Relaxed structures: Ca2AgSb

In Ca2AgSb, every Ca atom was replaced by Mg or Ba. Each began in the structure of Ca2AgSb, and the atoms and the lattice relaxed within its symmetry.

Ca2AgSb (Fm-3m), relaxed in PBEsol (VASP):
{"group": "Fm-3m", "cell": {"a": 7.44}, "sites": [["Ag", "4a", 0, 0, 0], ["Ca", "8c", 0.25, 0.25, 0.25], ["Sb", "4b", 0, 0, 0.5]]}

Ca2AgSb (Fm-3m), relaxed in LDA (Quantum ESPRESSO):
{"group": "Fm-3m", "cell": {"a": 7.301}, "sites": [["Ag", "4a", 0, 0, 0], ["Ca", "8c", 0.25, 0.25, 0.25], ["Sb", "4b", 0, 0, 0.5]]}

Mg2AgSb (Fm-3m), relaxed in PBEsol (VASP):
{"group": "Fm-3m", "cell": {"a": 6.943}, "sites": [["Ag", "4a", 0, 0, 0], ["Mg", "8c", 0.25, 0.25, 0.25], ["Sb", "4b", 0, 0, 0.5]]}

Mg2AgSb (Fm-3m), relaxed in LDA (Quantum ESPRESSO):
{"group": "Fm-3m", "cell": {"a": 6.85}, "sites": [["Ag", "4a", 0, 0, 0], ["Mg", "8c", 0.25, 0.25, 0.25], ["Sb", "4b", 0, 0, 0.5]]}

Ba2AgSb (Fm-3m), relaxed in r2SCAN (VASP):
{"group": "Fm-3m", "cell": {"a": 8.325}, "sites": [["Ag", "4a", 0, 0, 0], ["Ba", "8c", 0.25, 0.25, 0.25], ["Sb", "4b", 0, 0, 0.5]]}

Ba2AgSb (Fm-3m), relaxed in LDA (Quantum ESPRESSO):
{"group": "Fm-3m", "cell": {"a": 8.073}, "sites": [["Ag", "4a", 0, 0, 0], ["Ba", "8c", 0.25, 0.25, 0.25], ["Sb", "4b", 0, 0, 0.5]]}

Ba2AgSb (Fm-3m), held on the lattice of Ca2AgSb, relaxed in r2SCAN (VASP):
{"group": "Fm-3m", "cell": {"a": 7.538}, "sites": [["Ag", "4a", 0, 0, 0], ["Ba", "8c", 0.25, 0.25, 0.25], ["Sb", "4b", 0, 0, 0.5]]}

Ba2AgSb (Fm-3m), held on the lattice of Ca2AgSb, relaxed in PBEsol (VASP):
{"group": "Fm-3m", "cell": {"a": 7.44}, "sites": [["Ag", "4a", 0, 0, 0], ["Ba", "8c", 0.25, 0.25, 0.25], ["Sb", "4b", 0, 0, 0.5]]}

Ba2AgSb (Fm-3m), held on the lattice of Ca2AgSb, relaxed in LDA (Quantum ESPRESSO):
{"group": "Fm-3m", "cell": {"a": 7.301}, "sites": [["Ag", "4a", 0, 0, 0], ["Ba", "8c", 0.25, 0.25, 0.25], ["Sb", "4b", 0, 0, 0.5]]}
